Relaxed structures: CrPt3

In CrPt3, one Pt atom in 24 was replaced by Nb, Ru or Ta. All runs used one cell of 32 atoms, in which the atoms and the lattice relaxed.

Nb substituting for Pt in CrPt3 (Pm-3m), 1 in 24, spin-polarized, relaxed in PBEsol:
{"group": "P4/mmm", "cell": {"a": 7.736, "c": 7.737}, "sites": [["Cr", "4j", 0.2527, 0.2527, 0], ["Cr", "4k", 0.2492, 0.2492, 0.5], ["Nb", "1a", 0, 0, 0], ["Pt", "1b", 0, 0, 0.5], ["Pt", "1c", 0.5, 0.5, 0], ["Pt", "1d", 0.5, 0.5, 0.5], ["Pt", "2e", 0, 0.5, 0.5], ["Pt", "2f", 0, 0.5, 0], ["Pt", "8s", 0, 0.2494, 0.245], ["Pt", "8t", 0.2494, 0.5, 0.2505]]}

Nb substituting for Pt in CrPt3 (Pm-3m), 1 in 24, spin-polarized, relaxed in r2SCAN:
{"group": "P4/mmm", "cell": {"a": 7.84, "c": 7.765}, "sites": [["Cr", "4j", 0.258, 0.258, 0], ["Cr", "4k", 0.2482, 0.2482, 0.5], ["Nb", "1a", 0, 0, 0], ["Pt", "1b", 0, 0, 0.5], ["Pt", "1c", 0.5, 0.5, 0], ["Pt", "1d", 0.5, 0.5, 0.5], ["Pt", "2e", 0, 0.5, 0.5], ["Pt", "2f", 0, 0.5, 0], ["Pt", "8s", 0, 0.2486, 0.2413], ["Pt", "8t", 0.2488, 0.5, 0.2519]]}

Ru substituting for Pt in CrPt3 (Pm-3m), 1 in 24, spin-polarized, relaxed in PBEsol (doubtful):
{"group": "P4/mmm", "cell": {"a": 7.706, "c": 7.723}, "sites": [["Cr", "4j", 0.2462, 0.2462, 0], ["Cr", "4k", 0.2494, 0.2494, 0.5], ["Pt", "1b", 0, 0, 0.5], ["Pt", "1c", 0.5, 0.5, 0], ["Pt", "1d", 0.5, 0.5, 0.5], ["Pt", "2e", 0, 0.5, 0.5], ["Pt", "2f", 0, 0.5, 0], ["Pt", "8s", 0, 0.2483, 0.2466], ["Pt", "8t", 0.2496, 0.5, 0.2496], ["Ru", "1a", 0, 0, 0]]}

Ru substituting for Pt in CrPt3 (Pm-3m), 1 in 24, spin-polarized, relaxed in r2SCAN (doubtful):
{"group": "P4/mmm", "cell": {"a": 7.777, "c": 7.786}, "sites": [["Cr", "4j", 0.2471, 0.2471, 0], ["Cr", "4k", 0.2491, 0.2491, 0.5], ["Pt", "1b", 0, 0, 0.5], ["Pt", "1c", 0.5, 0.5, 0], ["Pt", "1d", 0.5, 0.5, 0.5], ["Pt", "2e", 0, 0.5, 0.5], ["Pt", "2f", 0, 0.5, 0], ["Pt", "8s", 0, 0.2482, 0.2462], ["Pt", "8t", 0.2494, 0.5, 0.2495], ["Ru", "1a", 0, 0, 0]]}

Ta substituting for Pt in CrPt3 (Pm-3m), 1 in 24, spin-polarized, relaxed in PBEsol:
{"group": "P4/mmm", "cell": {"a": 7.746, "c": 7.727}, "sites": [["Cr", "4j", 0.2545, 0.2545, 0], ["Cr", "4k", 0.249, 0.249, 0.5], ["Pt", "1b", 0, 0, 0.5], ["Pt", "1c", 0.5, 0.5, 0], ["Pt", "1d", 0.5, 0.5, 0.5], ["Pt", "2e", 0, 0.5, 0.5], ["Pt", "2f", 0, 0.5, 0], ["Pt", "8s", 0, 0.2492, 0.2438], ["Pt", "8t", 0.2492, 0.5, 0.2509], ["Ta", "1a", 0, 0, 0]]}

Ta substituting for Pt in CrPt3 (Pm-3m), 1 in 24, spin-polarized, relaxed in r2SCAN:
{"group": "P4/mmm", "cell": {"a": 7.844, "c": 7.754}, "sites": [["Cr", "4j", 0.2583, 0.2583, 0], ["Cr", "4k", 0.2481, 0.2481, 0.5], ["Pt", "1b", 0, 0, 0.5], ["Pt", "1c", 0.5, 0.5, 0], ["Pt", "1d", 0.5, 0.5, 0.5], ["Pt", "2e", 0, 0.5, 0.5], ["Pt", "2f", 0, 0.5, 0], ["Pt", "8s", 0, 0.2484, 0.2404], ["Pt", "8t", 0.2488, 0.5, 0.252], ["Ta", "1a", 0, 0, 0]]}
